Relaxed structures: Ti2NbMoAl12

Biaxial strain was applied to Ti2NbMoAl12 in the (100) plane. Positive strain is tensile. Indices refer to the conventional cell of the ordered crystal (Pmmm). On the tetragonal axes of the simpler crystal in which Nb and Mo aren't told apart, (100) is of the type {100}. The atoms and the rest of the lattice relaxed, so that the only stress is the imposed one.

Ti2NbMoAl12 (Pmmm), -0.5% biaxial strain in the (100) plane, relaxed in PBEsol (GPAW):
{"group": "Pmmm", "cell": {"a": 3.815, "b": 7.564, "c": 8.47}, "sites": [["Al", "1c", 0, 0, 0.5], ["Al", "1g", 0, 0.5, 0.5], ["Al", "2o", 0.5, 0.2469, 0], ["Al", "2s", 0.5, 0, 0.2523], ["Al", "2t", 0.5, 0.5, 0.251], ["Al", "4u", 0, 0.2488, 0.251], ["Mo", "1a", 0, 0, 0], ["Nb", "1e", 0, 0.5, 0], ["Ti", "2p", 0.5, 0.2489, 0.5]]}

Ti2NbMoAl12 (Pmmm), -1% biaxial strain in the (100) plane, relaxed in PBEsol (GPAW):
{"group": "Pmmm", "cell": {"a": 3.827, "b": 7.526, "c": 8.428}, "sites": [["Al", "1c", 0, 0, 0.5], ["Al", "1g", 0, 0.5, 0.5], ["Al", "2o", 0.5, 0.2469, 0], ["Al", "2s", 0.5, 0, 0.2525], ["Al", "2t", 0.5, 0.5, 0.2512], ["Al", "4u", 0, 0.2487, 0.251], ["Mo", "1a", 0, 0, 0], ["Nb", "1e", 0, 0.5, 0], ["Ti", "2p", 0.5, 0.249, 0.5]]}

Ti2NbMoAl12 (Pmmm), -1.5% biaxial strain in the (100) plane, relaxed in PBEsol (GPAW):
{"group": "Pmmm", "cell": {"a": 3.839, "b": 7.488, "c": 8.385}, "sites": [["Al", "1c", 0, 0, 0.5], ["Al", "1g", 0, 0.5, 0.5], ["Al", "2o", 0.5, 0.247, 0], ["Al", "2s", 0.5, 0, 0.2528], ["Al", "2t", 0.5, 0.5, 0.2513], ["Al", "4u", 0, 0.2486, 0.251], ["Mo", "1a", 0, 0, 0], ["Nb", "1e", 0, 0.5, 0], ["Ti", "2p", 0.5, 0.249, 0.5]]}

Ti2NbMoAl12 (Pmmm), -1.5% biaxial strain in the (100) plane, other dimensions held, relaxed in PBEsol (GPAW):
{"group": "Pmmm", "cell": {"a": 3.803, "b": 7.488, "c": 8.385}, "sites": [["Al", "1c", 0, 0, 0.5], ["Al", "1g", 0, 0.5, 0.5], ["Al", "2o", 0.5, 0.247, 0], ["Al", "2s", 0.5, 0, 0.2526], ["Al", "2t", 0.5, 0.5, 0.2513], ["Al", "4u", 0, 0.2487, 0.2512], ["Mo", "1a", 0, 0, 0], ["Nb", "1e", 0, 0.5, 0], ["Ti", "2p", 0.5, 0.249, 0.5]]}
